Relaxed structures: In3AlP3Sb

In In3AlP3Sb, a fraction x of the P atoms was replaced by As. Every composition used one cell of 16 atoms with 6 of these sites, and the atoms and the lattice relaxed.

In3AlP3Sb (Amm2), relaxed in r2SCAN (VASP):
{"group": "Amm2", "cell": {"a": 4.229, "b": 8.402, "c": 11.943}, "sites": [["Al", "2b", 0.5, 0, 0.0146], ["In", "2b", 0.5, 0, 0.4983], ["In", "4d", 0, 0.2382, 0.2435], ["P", "2a", 0, 0, 0.3754], ["P", "4e", 0.5, 0.2404, 0.1201], ["Sb", "2a", 0, 0, 0.8844]]}

In3AlAsP2Sb (Ima2), relaxed in PBE (GPAW):
{"group": "Ima2", "cell": {"a": 8.591, "b": 8.553, "c": 12.129}, "sites": [["Al", "4b", 0.25, 0.0067, 0.5122], ["As", "4b", 0.25, 0.7403, 0.1197], ["In", "4b", 0.25, 0.0039, 0.9964], ["In", "8c", 0.0036, 0.2381, 0.7457], ["P", "4a", 0, 0, 0.8752], ["P", "4b", 0.25, 0.2416, 0.6206], ["Sb", "4a", 0, 0, 0.3845]]}

In3AlAsP2Sb (Ima2), relaxed in LDA (SIESTA):
{"group": "Ima2", "cell": {"a": 8.455, "b": 8.417, "c": 11.931}, "sites": [["Al", "4b", 0.25, 0.5063, 0.5118], ["As", "4b", 0.25, 0.2407, 0.1198], ["In", "4b", 0.25, 0.5036, 0.9969], ["In", "8c", 0.0035, 0.7386, 0.7457], ["P", "4a", 0, 0, 0.3753], ["P", "4b", 0.25, 0.7422, 0.6208], ["Sb", "4a", 0, 0, 0.884]]}

In3AlAs2PSb (Amm2), relaxed in r2SCAN (VASP):
{"group": "Amm2", "cell": {"a": 4.297, "b": 8.565, "c": 12.141}, "sites": [["Al", "2b", 0.5, 0, 0.0102], ["As", "4e", 0.5, 0.2411, 0.1202], ["In", "2b", 0.5, 0, 0.4949], ["In", "4d", 0, 0.2378, 0.2477], ["P", "2a", 0, 0, 0.3754], ["Sb", "2a", 0, 0, 0.8839]]}

In3AlAs2PSb (Amm2), relaxed in PBE (GPAW):
{"group": "Amm2", "cell": {"a": 4.332, "b": 8.643, "c": 12.255}, "sites": [["Al", "2b", 0.5, 0, 0.01], ["As", "4e", 0.5, 0.2414, 0.1202], ["In", "2b", 0.5, 0, 0.4945], ["In", "4d", 0, 0.2377, 0.248], ["P", "2a", 0, 0, 0.3752], ["Sb", "2a", 0, 0, 0.884]]}

In3AlAs2PSb (Amm2), relaxed in LDA (SIESTA):
{"group": "Amm2", "cell": {"a": 4.261, "b": 8.498, "c": 12.034}, "sites": [["Al", "2b", 0.5, 0, 0.0095], ["As", "4e", 0.5, 0.2417, 0.1203], ["In", "2b", 0.5, 0, 0.4952], ["In", "4d", 0, 0.2383, 0.2478], ["P", "2a", 0, 0, 0.3754], ["Sb", "2a", 0, 0, 0.8836]]}

In6Al2As5PSb2 (Imm2), relaxed in PBE (GPAW):
{"group": "Imm2", "cell": {"a": 8.679, "b": 8.707, "c": 12.31}, "sites": [["Al", "4d", 0, 0.2498, 0.9902], ["As", "2a", 0, 0, 0.6246], ["As", "8e", 0.2411, 0.2504, 0.8798], ["In", "4c", 0.238, 0.5, 0.7518], ["In", "4c", 0.2423, 0, 0.7545], ["In", "4d", 0, 0.2546, 0.5033], ["P", "2b", 0, 0.5, 0.625], ["Sb", "2a", 0, 0, 0.1158], ["Sb", "2b", 0, 0.5, 0.1157]]}

In6Al2As5PSb2 (Imm2), relaxed in LDA (SIESTA):
{"group": "Imm2", "cell": {"a": 8.532, "b": 8.56, "c": 12.087}, "sites": [["Al", "4d", 0, 0.2498, 0.9905], ["As", "2a", 0, 0, 0.6246], ["As", "8e", 0.2415, 0.2505, 0.8797], ["In", "4c", 0.2387, 0.5, 0.7519], ["In", "4c", 0.2428, 0, 0.7546], ["In", "4d", 0, 0.2542, 0.5028], ["P", "2b", 0, 0.5, 0.6249], ["Sb", "2a", 0, 0, 0.1162], ["Sb", "2b", 0, 0.5, 0.116]]}

In3AlAs3Sb (Amm2), relaxed in PBE (GPAW):
{"group": "Amm2", "cell": {"a": 4.375, "b": 8.714, "c": 12.368}, "sites": [["Al", "2b", 0.5, 0, 0.0095], ["As", "2a", 0, 0, 0.3752], ["As", "4e", 0.5, 0.2408, 0.1202], ["In", "2b", 0.5, 0, 0.499], ["In", "4d", 0, 0.2426, 0.2457], ["Sb", "2a", 0, 0, 0.8845]]}

In3AlAs3Sb (Amm2), relaxed in LDA (SIESTA):
{"group": "Amm2", "cell": {"a": 4.299, "b": 8.565, "c": 12.143}, "sites": [["Al", "2b", 0.5, 0, 0.0094], ["As", "2a", 0, 0, 0.375], ["As", "4e", 0.5, 0.2413, 0.1203], ["In", "2b", 0.5, 0, 0.4993], ["In", "4d", 0, 0.2431, 0.2457], ["Sb", "2a", 0, 0, 0.8842]]}
